Relaxed structures: Co2PtPd

In Co2PtPd, the spins of the Co atoms were started parallel, alternating in sign from one plane of Co to the next, or absent. Indices refer to the conventional cell of the ordered crystal (Pmmm). On the tetragonal axes of the simpler crystal in which Pd and Pt aren't told apart, (001) is of the type {100}, (010) is of the type {001} and (110) is of the type {101}. The atoms, the lattice and the sizes of the moments relaxed in each state.

Co2PtPd (Pmmm), spins ferromagnetic, relaxed in PBE (VASP):
{"group": "Pmmm", "cell": {"a": 2.679, "b": 3.732, "c": 5.362}, "sites": [["Co", "2q", 0, 0, 0.2536], ["Pd", "1f", 0.5, 0.5, 0], ["Pt", "1h", 0.5, 0.5, 0.5]]}

Co2PtPd (Pmmm), spins alternating (001) planes, relaxed in PBE (VASP):
{"group": "Pmmm", "cell": {"a": 2.706, "b": 3.668, "c": 5.389}, "sites": [["Co", "2q", 0, 0, 0.2542], ["Pd", "1f", 0.5, 0.5, 0], ["Pt", "1h", 0.5, 0.5, 0.5]]}

Co2PtPd (Pmmm), spins alternating (010) planes, relaxed in PBE (VASP):
{"group": "Pmmm", "cell": {"a": 2.706, "b": 3.655, "c": 5.414}, "sites": [["Co", "2q", 0, 0, 0.254], ["Pd", "1f", 0.5, 0.5, 0], ["Pt", "1h", 0.5, 0.5, 0.5]]}

Co2PtPd (Pmmm), spins alternating (110) planes, relaxed in PBE (VASP):
{"group": "Pmmm", "cell": {"a": 2.702, "b": 3.711, "c": 5.354}, "sites": [["Co", "2q", 0, 0, 0.2544], ["Pd", "1f", 0.5, 0.5, 0], ["Pt", "1h", 0.5, 0.5, 0.5]]}

Co2PtPd (Pmmm), no spin, relaxed in PBE (VASP):
{"group": "Pmmm", "cell": {"a": 2.674, "b": 3.622, "c": 5.358}, "sites": [["Co", "2q", 0, 0, 0.2571], ["Pd", "1f", 0.5, 0.5, 0], ["Pt", "1h", 0.5, 0.5, 0.5]]}
